Relaxed structures: SnGe3Se3Te

In SnGe3Se3Te, a fraction x of the Te atoms was replaced by S. Every composition used one cell of 16 atoms with 2 of these sites, and the atoms and the lattice relaxed.

SnGe3Se3Te (Amm2), relaxed in BEEF-vdW (VASP):
{"group": "Amm2", "cell": {"a": 4.195, "b": 8.394, "c": 12.212}, "sites": [["Ge", "2b", 0.5, 0, 0.4966], ["Ge", "4d", 0, 0.2388, 0.7298], ["Se", "2b", 0.5, 0, 0.7563], ["Se", "4d", 0, 0.2385, 0.5177], ["Sn", "2b", 0.5, 0, 0.9874], ["Te", "2b", 0.5, 0, 0.2648]]}

Sn2Ge6Se6TeS (Imm2), unstable to distortion according to a learned potential, relaxed in PBEsol (GPAW):
{"group": "Imm2", "cell": {"a": 8.025, "b": 8.052, "c": 11.487}, "sites": [["Ge", "2a", 0, 0, 0.7439], ["Ge", "2b", 0, 0.5, 0.2708], ["Ge", "8e", 0.2436, 0.2455, 0.5119], ["S", "2b", 0, 0.5, 0.4869], ["Se", "2a", 0, 0, 0.4993], ["Se", "2b", 0, 0.5, 0.9983], ["Se", "8e", 0.2497, 0.2626, 0.2387], ["Sn", "2a", 0, 0, 0.2564], ["Sn", "2b", 0, 0.5, 0.7549], ["Te", "2a", 0, 0, 0.9871]]}

Sn2Ge6Se6TeS (Imm2), unstable to distortion according to a learned potential, relaxed in BEEF-vdW (VASP):
{"group": "Imm2", "cell": {"a": 8.312, "b": 8.336, "c": 12.037}, "sites": [["Ge", "2a", 0, 0, 0.7495], ["Ge", "2b", 0, 0.5, 0.2821], ["Ge", "8e", 0.2475, 0.2417, 0.5177], ["S", "2b", 0, 0.5, 0.4819], ["Se", "2a", 0, 0, 0.4945], ["Se", "2b", 0, 0.5, 0.9914], ["Se", "8e", 0.2497, 0.2617, 0.2323], ["Sn", "2a", 0, 0, 0.2596], ["Sn", "2b", 0, 0.5, 0.7564], ["Te", "2a", 0, 0, 0.9848]]}

SnGe3Se3S (Amm2), relaxed in HSE06 (VASP):
{"group": "Amm2", "cell": {"a": 4.026, "b": 8.059, "c": 11.484}, "sites": [["Ge", "2a", 0, 0, 0.522], ["Ge", "4e", 0.5, 0.249, 0.2621], ["S", "2a", 0, 0, 0.7343], ["Se", "2a", 0, 0, 0.2456], ["Se", "4e", 0.5, 0.2374, 0.4853], ["Sn", "2a", 0, 0, 0.0034]]}

SnGe3Se3S (Amm2), relaxed in PBEsol (GPAW):
{"group": "Amm2", "cell": {"a": 3.969, "b": 7.948, "c": 11.248}, "sites": [["Ge", "2b", 0.5, 0, 0.4855], ["Ge", "4d", 0, 0.246, 0.2437], ["S", "2b", 0.5, 0, 0.2621], ["Se", "2b", 0.5, 0, 0.7497], ["Se", "4d", 0, 0.2373, 0.5083], ["Sn", "2b", 0.5, 0, 0.9986]]}

SnGe3Se3S (Amm2), relaxed in r2SCAN (VASP):
{"group": "Amm2", "cell": {"a": 4.034, "b": 8.075, "c": 11.532}, "sites": [["Ge", "2b", 0.5, 0, 0.4761], ["Ge", "4d", 0, 0.2479, 0.7368], ["S", "2b", 0.5, 0, 0.2664], ["Se", "2b", 0.5, 0, 0.7558], ["Se", "4d", 0, 0.2377, 0.5156], ["Sn", "2b", 0.5, 0, 0.9968]]}

SnGe3Se3S (Amm2), relaxed in BEEF-vdW (VASP):
{"group": "Amm2", "cell": {"a": 4.117, "b": 8.237, "c": 11.825}, "sites": [["Ge", "2b", 0.5, 0, 0.4735], ["Ge", "4d", 0, 0.2469, 0.7355], ["S", "2b", 0.5, 0, 0.2673], ["Se", "2b", 0.5, 0, 0.7575], ["Se", "4d", 0, 0.2378, 0.5172], ["Sn", "2b", 0.5, 0, 0.9962]]}
